Mn2Ni10AlGa3 (Amm2)

This crystal was modelled from MnNi5Ga2 (I4/mmm) by replacing 25% of the Ga by Al in an ordered pattern.

Method
VASP relaxed the cell in PBEsol, with PBE PAW potentials (Al, Mn_pv, Ni, Ga_d), a 500 eV cutoff, Gaussian smearing of 0.1 eV. That geometry also served for r2SCAN (VASP). A copy was also relaxed with the machine-learned potential MACE-MPA-0.

Computing times, on virtual CPUs of a shared Intel Xeon server
Method | k-points | One run
PBEsol (VASP) | 6×6×6 | 4.2 min on 16 CPUs
r2SCAN (VASP) | 6×6×6 | 13 min on 16 CPUs
MACE-MPA-0 | n/a | under 1 s on 1 CPU
One run is the wall time to compute the 16-atom cell from scratch, at fixed geometry with those k-points, plus any analysis of its bands, orbitals and charges, which differs between methods.

The formation energy's elemental references include antiferromagnetic fcc Mn. Bulk Mn2Ni10AlGa3 was computed with parallel spins. At its relaxed geometry under PBEsol, one antiparallel start ends about 110 meV per magnetic atom higher, and no other order was tried.

Properties
Property | PBEsol | MACE-MPA-0 | r2SCAN
Formation energy (eV/atom) | −0.274 | −0.270 | n/a
Spin moment per atom (μB) | 0.50 | n/a | 0.64
Volume per atom (Å³) | 11.32 | 11.91 | n/a
Bulk modulus (GPa) | n/a | 161 | n/a

It has no band gap in PBEsol, and the states at the Fermi level are mainly Ni d.

Stability
At 0 K, MACE-MPA-0 finds no imaginary vibration in a supercell of 64 atoms.

Structure
The crystal is orthorhombic (Amm2). Its primitive cell in POSCAR format:
Mn2Ni10AlGa3
1.0
-3.7118 3.7118 0
-3.7124 -3.7124 0
1.8562 1.8562 6.5727
Mn Ni Al Ga
2 10 1 3
Direct
0 0.0004 0.0008
0.5 0.4993 0.9987
0 0.4995 0.9989
0.5 0.0007 0.0013
0.7507 0.3759 0.2524
0.2493 0.8765 0.2524
0.7501 0.1235 0.7477
0.2499 0.6242 0.7477
0.7507 0.8765 0.2524
0.2493 0.3759 0.2524
0.7501 0.6242 0.7477
0.2499 0.1235 0.7477
0 0.2513 0.5025
0.5 0.7512 0.5023
0.5 0.2487 0.4975
0 0.7488 0.4977